Computed properties of RhPdZnGa (P4mm)

The starting structure is a calculated one from the Alexandria database (agm005185585).

The DFT code relaxed the cell in r2SCAN, with the DFT code's soft PAW datasets, plane waves to 500 eV, Gaussian smearing of 0.1 eV. A copy was also relaxed with PBEsol.

Computing times, on virtual CPUs of a shared AMD EPYC server
Method | k-points | One run
r2SCAN | 13×13×7 | 40 s on 1 CPU
PBEsol | 13×13×7 | 31 s on 1 CPU
r2SCAN+D3(BJ)-ATM | 13×13×7 | 28 s on 1 CPU
HSE06 | 11×11×6 | 38 s on 4 CPUs
One run is the wall time to compute the 4-atom cell from scratch, at fixed geometry with those k-points, plus any analysis of its bands, orbitals and charges, which differs between methods.

The plasma energy is the unscreened one, from the bands' slopes on the Fermi surface, which was sampled on a fine grid of its own, and not on the k-mesh. It is not the plasmon's energy, which is shifted by transitions between bands. Among metals that have been measured, Drude fits to optical data mostly come within 10% of such values for simple and noble metals. They are up to about 40% lower for transition metals and their compounds, and lower still for strongly correlated ones. The mean over directions is a root mean square. The resistivity is only the part that phonons cause in a perfect, ordered crystal, by the Boltzmann equation with harmonic phonons and no thermal expansion. In tests, half of 74 compounds measured 1.1 to 2 times r2SCAN's value, or 1.2 to 2.1 times PBEsol's, in part from their defects. A quarter measured more, carbides often several times as much, and a few about a third less than was computed. The mean over directions is the inverse of the mean conductivity, and is near a polycrystal's value.

The crystal is tetragonal (P4mm). Its primitive cell in POSCAR format:
RhPdZnGa
1.0
3.0397 0 0
0 3.0397 0
0 0 5.9519
Zn Ga Rh Pd
1 1 1 1
Direct
0.5 0.5 0.7468
0.5 0.5 0.232
0 0 0.9989
0 0 0.4889

Property | Method and value
Formation energy (eV/atom) | r2SCAN gives −0.636, PBEsol gives −0.615
Volume per atom (Å³) | r2SCAN gives 13.75, PBEsol gives 13.58
Resistivity from phonons at 300 K (mean over directions), in μΩ cm | r2SCAN gives 8.95, PBEsol gives 9.15
Drude plasma energy (mean over directions), in eV | r2SCAN gives 5.48, PBEsol gives 5.36

It has no band gap in r2SCAN. It has none in HSE06 either.

At 0 K, r2SCAN finds no imaginary vibration in a supercell of 128 atoms.